Relaxed structures: CrF5

In CrF5, one F atom in 20 (site 3 of 4) was replaced by O, Cl or Se. All runs used one cell of 24 atoms, in which the atoms and the lattice relaxed.

CrF5 (Pbcm), spin-polarized, relaxed in r2SCAN+rVV10:
{"group": "Pbcm", "cell": {"a": 7.482, "b": 7.499, "c": 5.498}, "sites": [["Cr", "4d", 0.241, 0.5883, 0.25], ["F", "4c", 0.1514, 0.75, 0], ["F", "4d", 0.0248, 0.5212, 0.25], ["F", "4d", 0.4194, 0.7276, 0.25], ["F", "8e", 0.3141, 0.0509, 0.5253]]}

O substituting for F (site 3 of 4) in CrF5 (Pbcm), 1 in 20, spin-polarized, relaxed in r2SCAN+rVV10:
24
Lattice="0 0 -5.5004 -0.0058 -7.4717 0 -7.4609 -0.0064 0" pbc="T T T"
F -1.121 -5.606 -5.499
F -5.161 -4.157 -5.373
F -2.352 -0.374 -5.359
F -0.187 -7.332 -4.125
Cr -1.797 -6.807 -4.125
F -3.131 -5.754 -4.125
F -7.291 -3.49 -4.125
Cr -5.576 -3.088 -4.125
O -4.388 -2.092 -4.125
F -5.161 -4.157 -2.878
F -2.352 -0.374 -2.891
F -1.121 -5.606 -2.751
F -6.325 -1.886 -2.73
F -5.13 -7.089 -2.614
F -2.349 -3.353 -2.609
F -3.123 -5.439 -1.375
Cr -1.786 -4.391 -1.375
F -0.174 -3.891 -1.375
F -4.317 -1.695 -1.375
Cr -5.668 -0.662 -1.375
F -7.287 -0.166 -1.375
F -5.13 -7.089 -0.137
F -2.349 -3.353 -0.141
F -6.325 -1.886 -0.021

O substituting for F (site 3 of 4) in CrF5 (Pbcm), 1 in 20, spin-polarized, relaxed in rVV10:
24
Lattice="0 0 -5.5866 -0.0059 -7.5353 0 -7.6057 -0.0065 0" pbc="T T T"
F -1.146 -5.649 -5.584
F -5.297 -4.238 -5.459
F -2.384 -0.4 -5.444
F -0.191 -7.406 -4.19
Cr -1.828 -6.876 -4.19
F -3.195 -5.823 -4.19
F -7.451 -3.494 -4.19
Cr -5.699 -3.143 -4.19
O -4.473 -2.154 -4.19
F -5.297 -4.238 -2.921
F -2.384 -0.4 -2.935
F -1.146 -5.649 -2.796
F -6.44 -1.893 -2.756
F -5.213 -7.135 -2.656
F -2.395 -3.36 -2.651
F -3.189 -5.471 -1.397
Cr -1.826 -4.415 -1.397
F -0.191 -3.899 -1.397
F -4.381 -1.693 -1.397
Cr -5.766 -0.659 -1.397
F -7.401 -0.12 -1.397
F -5.213 -7.135 -0.137
F -2.395 -3.36 -0.142
F -6.44 -1.893 -0.037

Cl substituting for F (site 3 of 4) in CrF5 (Pbcm), 1 in 20, spin-polarized, relaxed in r2SCAN+rVV10:
24
Lattice="0 0 -5.5181 0.1025 -7.023 0 -8.5173 0.1504 0" pbc="T T T"
F -6.753 -4.115 -5.371
F -2.646 -0.342 -5.374
F -0.339 -6.97 -4.139
Cr -1.919 -6.366 -4.139
F -3.203 -5.251 -4.139
Cr -6.859 -2.933 -4.139
F -0.042 -2.921 -4.139
Cl -4.818 -2.372 -4.139
F -6.753 -4.115 -2.906
F -2.646 -0.342 -2.903
F -1.191 -5.199 -2.753
F -7.059 -1.538 -2.745
F -5.351 -6.576 -2.618
F -2.463 -2.977 -2.615
F -7.589 -6.658 -1.38
F -3.218 -5.063 -1.38
Cr -1.886 -4.007 -1.38
F -0.299 -3.428 -1.38
F -5.048 -1.719 -1.38
Cr -6.211 -0.46 -1.38
F -5.351 -6.576 -0.141
F -2.463 -2.977 -0.144
F -1.191 -5.199 -0.006
F -7.059 -1.538 -0.014

Cl substituting for F (site 3 of 4) in CrF5 (Pbcm), 1 in 20, spin-polarized, relaxed in rVV10:
24
Lattice="0 0 -5.5815 0.0179 -7.1549 0 -8.5517 0.0501 0" pbc="T T T"
F -6.692 -4.279 -5.44
F -2.749 -0.345 -5.445
Cr -2.07 -6.502 -4.186
F -3.352 -5.341 -4.186
Cr -6.846 -3.089 -4.186
F -0.026 -3.051 -4.186
Cl -4.809 -2.446 -4.186
F -0.505 -0.019 -4.186
F -6.692 -4.279 -2.932
F -2.749 -0.345 -2.928
F -1.291 -5.335 -2.785
F -7.114 -1.679 -2.779
F -5.5 -6.785 -2.656
F -2.447 -3 -2.653
F -7.764 -6.902 -1.395
F -3.356 -5.06 -1.395
Cr -1.93 -4.083 -1.395
F -0.284 -3.586 -1.395
F -5.059 -1.819 -1.395
Cr -6.267 -0.564 -1.395
F -5.5 -6.785 -0.135
F -2.447 -3 -0.138
F -1.291 -5.335 -0.006
F -7.114 -1.679 -0.012
